Relaxed structures: Ti2Pd

Biaxial strain was applied to Ti2Pd in the (100) plane. Positive strain is tensile. The atoms and the rest of the lattice relaxed, so that the only stress is the imposed one.

Ti2Pd (I4/mmm), relaxed in MS-B86bl (VASP):
{"group": "I4/mmm", "cell": {"a": 3.103, "c": 9.982}, "sites": [["Pd", "2a", 0, 0, 0], ["Ti", "4e", 0, 0, 0.3369]]}

Ti2Pd (I4/mmm), relaxed in r2SCAN+D3(BJ) (our DFT code):
{"group": "I4/mmm", "cell": {"a": 3.086, "c": 9.832}, "sites": [["Pd", "2a", 0, 0, 0], ["Ti", "4e", 0, 0, 0.3358]]}

Ti2Pd (I4/mmm), -1.5% biaxial strain in the (100) plane, relaxed in r2SCAN (our DFT code):
{"group": "Immm", "cell": {"a": 3.057, "b": 3.148, "c": 9.772}, "sites": [["Pd", "2a", 0, 0, 0], ["Ti", "4i", 0, 0, 0.3358]]}

Ti2Pd (I4/mmm), -1.5% biaxial strain in the (100) plane, relaxed in PBEsol (our DFT code):
{"group": "Immm", "cell": {"a": 3.042, "b": 3.136, "c": 9.631}, "sites": [["Pd", "2a", 0, 0, 0], ["Ti", "4i", 0, 0, 0.3357]]}

Ti2Pd (I4/mmm), -1.5% biaxial strain in the (100) plane, relaxed in MS-B86bl (VASP):
{"group": "Immm", "cell": {"a": 3.056, "b": 3.148, "c": 9.832}, "sites": [["Pd", "2a", 0, 0, 0], ["Ti", "4i", 0, 0, 0.3367]]}

Ti2Pd (I4/mmm), -1.5% biaxial strain in the (100) plane, relaxed in r2SCAN+D3(BJ) (our DFT code):
{"group": "Immm", "cell": {"a": 3.04, "b": 3.131, "c": 9.684}, "sites": [["Pd", "2a", 0, 0, 0], ["Ti", "4i", 0, 0, 0.3356]]}

Ti2Pd (I4/mmm), -1.5% biaxial strain in the (100) plane, relaxed in HSE06 (our DFT code):
{"group": "Immm", "cell": {"a": 3.025, "b": 3.113, "c": 9.934}, "sites": [["Pd", "2a", 0, 0, 0], ["Ti", "4i", 0, 0, 0.335]]}

Ti2Pd (I4/mmm), -3% biaxial strain in the (100) plane, relaxed in r2SCAN (our DFT code):
{"group": "Immm", "cell": {"a": 3.01, "b": 3.199, "c": 9.623}, "sites": [["Pd", "2a", 0, 0, 0], ["Ti", "4i", 0, 0, 0.3357]]}

Ti2Pd (I4/mmm), -3% biaxial strain in the (100) plane, relaxed in PBEsol (our DFT code):
{"group": "Immm", "cell": {"a": 2.996, "b": 3.193, "c": 9.485}, "sites": [["Pd", "2a", 0, 0, 0], ["Ti", "4i", 0, 0, 0.3355]]}

Ti2Pd (I4/mmm), -3% biaxial strain in the (100) plane, relaxed in MS-B86bl (VASP):
{"group": "Immm", "cell": {"a": 3.01, "b": 3.201, "c": 9.682}, "sites": [["Pd", "2a", 0, 0, 0], ["Ti", "4i", 0, 0, 0.3363]]}

Ti2Pd (I4/mmm), -3% biaxial strain in the (100) plane, relaxed in r2SCAN+D3(BJ) (our DFT code):
{"group": "Immm", "cell": {"a": 2.994, "b": 3.181, "c": 9.537}, "sites": [["Pd", "2a", 0, 0, 0], ["Ti", "4i", 0, 0, 0.3355]]}

Ti2Pd (I4/mmm), -3% biaxial strain in the (100) plane, relaxed in HSE06 (our DFT code):
{"group": "Immm", "cell": {"a": 2.979, "b": 3.159, "c": 9.783}, "sites": [["Pd", "2a", 0, 0, 0], ["Ti", "4i", 0, 0, 0.3349]]}

Ti2Pd (I4/mmm), -4.5% biaxial strain in the (100) plane, relaxed in r2SCAN (our DFT code):
{"group": "Immm", "cell": {"a": 2.964, "b": 3.265, "c": 9.474}, "sites": [["Pd", "2a", 0, 0, 0], ["Ti", "4i", 0, 0, 0.3354]]}

Ti2Pd (I4/mmm), -4.5% biaxial strain in the (100) plane, relaxed in PBEsol (our DFT code):
{"group": "Immm", "cell": {"a": 2.95, "b": 3.271, "c": 9.338}, "sites": [["Pd", "2a", 0, 0, 0], ["Ti", "4i", 0, 0, 0.335]]}

Ti2Pd (I4/mmm), -4.5% biaxial strain in the (100) plane, relaxed in LDA (VASP):
{"group": "Immm", "cell": {"a": 2.927, "b": 3.256, "c": 9.212}, "sites": [["Pd", "2a", 0, 0, 0], ["Ti", "4i", 0, 0, 0.3344]]}

Ti2Pd (I4/mmm), -4.5% biaxial strain in the (100) plane, relaxed in MS-B86bl (VASP):
{"group": "Immm", "cell": {"a": 2.963, "b": 3.269, "c": 9.533}, "sites": [["Pd", "2a", 0, 0, 0], ["Ti", "4i", 0, 0, 0.3359]]}

Ti2Pd (I4/mmm), -4.5% biaxial strain in the (100) plane, relaxed in r2SCAN+D3(BJ) (our DFT code):
{"group": "Immm", "cell": {"a": 2.947, "b": 3.249, "c": 9.389}, "sites": [["Pd", "2a", 0, 0, 0], ["Ti", "4i", 0, 0, 0.3352]]}

Ti2Pd (I4/mmm), -4.5% biaxial strain in the (100) plane, relaxed in HSE06 (our DFT code):
{"group": "Immm", "cell": {"a": 2.933, "b": 3.217, "c": 9.631}, "sites": [["Pd", "2a", 0, 0, 0], ["Ti", "4i", 0, 0, 0.3349]]}

Ti2Pd (I4/mmm), -4.5% biaxial strain in the (100) plane, other dimensions held, relaxed in r2SCAN (our DFT code):
{"group": "Immm", "cell": {"a": 2.964, "b": 3.104, "c": 9.474}, "sites": [["Pd", "2a", 0, 0, 0], ["Ti", "4i", 0, 0, 0.3351]]}

Ti2Pd (I4/mmm), -4.5% biaxial strain in the (100) plane, other dimensions held, relaxed in PBEsol (our DFT code):
{"group": "Immm", "cell": {"a": 2.95, "b": 3.089, "c": 9.338}, "sites": [["Pd", "2a", 0, 0, 0], ["Ti", "4i", 0, 0, 0.3348]]}

Ti2Pd (I4/mmm), -4.5% biaxial strain in the (100) plane, other dimensions held, relaxed in MS-B86bl (VASP):
{"group": "Immm", "cell": {"a": 2.963, "b": 3.103, "c": 9.533}, "sites": [["Pd", "2a", 0, 0, 0], ["Ti", "4i", 0, 0, 0.3356]]}

Ti2Pd (I4/mmm), -4.5% biaxial strain in the (100) plane, other dimensions held, relaxed in r2SCAN+D3(BJ) (our DFT code):
{"group": "Immm", "cell": {"a": 2.947, "b": 3.086, "c": 9.389}, "sites": [["Pd", "2a", 0, 0, 0], ["Ti", "4i", 0, 0, 0.3349]]}

Ti2Pd (I4/mmm), -4.5% biaxial strain in the (100) plane, other dimensions held, relaxed in HSE06 (our DFT code):
{"group": "Immm", "cell": {"a": 2.933, "b": 3.071, "c": 9.631}, "sites": [["Pd", "2a", 0, 0, 0], ["Ti", "4i", 0, 0, 0.3345]]}
